Relaxed structures: BiFeO3

In BiFeO3 at 5 GPa, every Fe atom was replaced by Al, Sc, Ru or La. Each began in the structure of BiFeO3, and the atoms and the lattice relaxed at 5 GPa within its symmetry.

BiFeO3 (R3c), at 5 GPa, spin-polarized, relaxed in r2SCAN+rVV10:
{"group": "R3c", "cell": {"a": 5.511, "c": 13.453}, "sites": [["Bi", "6a", 0, 0, 0.0063], ["Fe", "6a", 0, 0, 0.278], ["O", "18b", 0.0182, 0.438, 0.0463]]}

BiAlO3 (R3c), at 5 GPa, relaxed in PBEsol:
{"group": "R3c", "cell": {"a": 5.316, "c": 13.055}, "sites": [["Al", "6a", 0, 0, 0.2172], ["Bi", "6a", 0, 0, 0.4858], ["O", "18b", 0.1243, 0.3429, 0.2913]]}

BiScO3 (R3c), at 5 GPa, relaxed in PBEsol:
{"group": "R3c", "cell": {"a": 5.664, "c": 13.954}, "sites": [["Bi", "6a", 0, 0, 0.4981], ["O", "18b", 0.0903, 0.3578, 0.2858], ["Sc", "6a", 0, 0, 0.2213]]}

BiRuO3 (R3c), at 5 GPa, relaxed in PBEsol:
{"group": "R3c", "cell": {"a": 5.7, "c": 12.244}, "sites": [["Bi", "6a", 0, 0, 0.0271], ["O", "18b", 0.0336, 0.4241, 0.0416], ["Ru", "6a", 0, 0, 0.2713]]}

BiLaO3 (R3c), at 5 GPa, relaxed in PBEsol:
{"group": "R3c", "cell": {"a": 6.208, "c": 13.948}, "sites": [["Bi", "6a", 0, 0, 0.4965], ["La", "6a", 0, 0, 0.259], ["O", "18b", 0.0013, 0.2686, 0.3892]]}

BiLaO3 (R3c), at 5 GPa, relaxed in r2SCAN+rVV10:
{"group": "R3c", "cell": {"a": 6.254, "c": 13.748}, "sites": [["Bi", "6a", 0, 0, 0.4963], ["La", "6a", 0, 0, 0.2554], ["O", "18b", 0.0022, 0.2655, 0.3905]]}
